GaAl2P2N (Imm2)

This crystal was built from GaAl2P2As (Imm2; itself made from AlP by substitution) by replacing As by N.

The geometry is from PBEsol (VASP, 520 eV cutoff) under symmetry constraints. Single-point runs followed with the hybrid HSE06@PBE (GPAW). Values from the machine-learned potential PET-OMat-S and r2SCAN (VASP) follow a separate relaxation.

Computing times, on virtual CPUs of a shared server
Method | k-points | One run
PBEsol (VASP) | 6×6×6 | not given
r2SCAN (VASP) | 6×6×6 | not given
HSE06@PBE (GPAW) | 3×3×3 | 1.9 min on 2 CPUs
PET-OMat-S | n/a | under 1 s on 1 CPU
One run is the wall time to compute the 6-atom cell from scratch, at fixed geometry with those k-points, plus any analysis of its bands, orbitals and charges, which differs between methods.

The formation energy's elemental references include orthorhombic P.

The crystal is orthorhombic (Imm2). Its primitive cell in POSCAR format:
GaAl2P2N
1.0
0 -3.6634 0
-3.6137 0 0
1.8068 -1.8317 -7.5739
Al P Ga N
2 2 1 1
Direct
0.0235 0.9765 0.9531
0.3343 0.6657 0.3314
0.4289 0.0711 0.1422
0.7395 0.7605 0.5211
0.6452 0.3548 0.7096
0.0787 0.4213 0.8426

Ga has 2 N at 2.09 and 2 P at 2.30 Å.

Property | PBEsol | HSE06@PBE | PET-OMat-S | r2SCAN
Band gap (eV) | 0.77 | 1.64 | n/a | 1.20
Formation energy (eV/atom) | −0.502 | n/a | −0.513 | −0.626
Volume per atom (Å³) | 16.71 | n/a | 17.14 | 16.76
Bulk modulus (GPa) | 107 | n/a | 100 | n/a
Harmonic-mean electron mass (m_e) | 0.215 | n/a | n/a | 0.261
Harmonic-mean hole mass (m_e) | 0.32 | n/a | n/a | 0.35
Shear modulus (GPa) | 55 | n/a | 57 | n/a
Highest TO phonon at Γ (cm⁻¹) | 527 | n/a | 513 | n/a

In PBEsol the gap is direct; the valence edge is mainly P p.

At 0 K, PBEsol finds no imaginary vibration at the zone centre.